Relaxed structures: WMo8Pt3

One point defect at a time was put into WMo8Pt3: Mo vacancy (site 1 of 5); Pt-on-Mo antisite (site 5 of 5). The perfect cell has 24 atoms. Its lattice was held, and the atoms relaxed.

A neutral Mo vacancy (site 1 of 5) in WMo8Pt3 (P2/m), 24-atom cell, relaxed in r2SCAN:
{"group": "C2/m", "cell": {"a": 11.184, "b": 7.875, "c": 8.851, "beta": 108.56}, "sites": [["Mo", "2b", 0, 0.5, 0], ["Mo", "4h", 0, 0.2546, 0.5], ["Mo", "4i", 0.1643, 0, 0.6647], ["Mo", "4i", 0.165, 0.5, 0.67], ["Mo", "8j", 0.083, 0.2435, 0.8336], ["Mo", "8j", 0.1669, 0.2427, 0.1667], ["Pt", "4i", 0.0844, 0, 0.3327], ["Pt", "4i", 0.0845, 0.5, 0.3309], ["Pt", "4i", 0.2472, 0.5, 0.0016], ["W", "4f", 0.25, 0.25, 0.5]]}

A neutral Mo vacancy (site 1 of 5) in WMo8Pt3 (P2/m), 24-atom cell, relaxed in PBEsol:
{"group": "C2/m", "cell": {"a": 11.119, "b": 7.834, "c": 8.795, "beta": 108.52}, "sites": [["Mo", "2b", 0, 0.5, 0], ["Mo", "4h", 0, 0.2539, 0.5], ["Mo", "4i", 0.165, 0, 0.6656], ["Mo", "4i", 0.1651, 0.5, 0.6699], ["Mo", "8j", 0.083, 0.2436, 0.8338], ["Mo", "8j", 0.1668, 0.2433, 0.1664], ["Pt", "4i", 0.084, 0.5, 0.3312], ["Pt", "4i", 0.0844, 0, 0.3327], ["Pt", "4i", 0.2471, 0.5, 0.0013], ["W", "4f", 0.25, 0.25, 0.5]]}

A neutral Pt-on-Mo antisite (site 5 of 5) in WMo8Pt3 (P2/m), 24-atom cell, relaxed in r2SCAN:
{"group": "C2/m", "cell": {"a": 11.184, "b": 7.875, "c": 8.851, "beta": 108.56}, "sites": [["Mo", "2d", 0, 0.5, 0.5], ["Mo", "4g", 0, 0.2433, 0], ["Mo", "4i", 0.0853, 0, 0.8332], ["Mo", "4i", 0.0857, 0.5, 0.8309], ["Mo", "4i", 0.1607, 0.5, 0.166], ["Mo", "4i", 0.1666, 0, 0.1645], ["Mo", "8j", 0.1673, 0.2486, 0.6681], ["Pt", "2c", 0, 0, 0.5], ["Pt", "4e", 0.25, 0.25, 0], ["Pt", "8j", 0.083, 0.2476, 0.335], ["W", "4i", 0.2488, 0.5, 0.5019]]}

A neutral Pt-on-Mo antisite (site 5 of 5) in WMo8Pt3 (P2/m), 24-atom cell, relaxed in PBEsol:
{"group": "C2/m", "cell": {"a": 11.119, "b": 7.834, "c": 8.795, "beta": 108.52}, "sites": [["Mo", "2d", 0, 0.5, 0.5], ["Mo", "4g", 0, 0.244, 0], ["Mo", "4i", 0.0855, 0, 0.8333], ["Mo", "4i", 0.0857, 0.5, 0.831], ["Mo", "4i", 0.1612, 0.5, 0.1656], ["Mo", "4i", 0.1663, 0, 0.1646], ["Mo", "8j", 0.1674, 0.2489, 0.6682], ["Pt", "2c", 0, 0, 0.5], ["Pt", "4e", 0.25, 0.25, 0], ["Pt", "8j", 0.0828, 0.2481, 0.3345], ["W", "4i", 0.2488, 0.5, 0.5016]]}
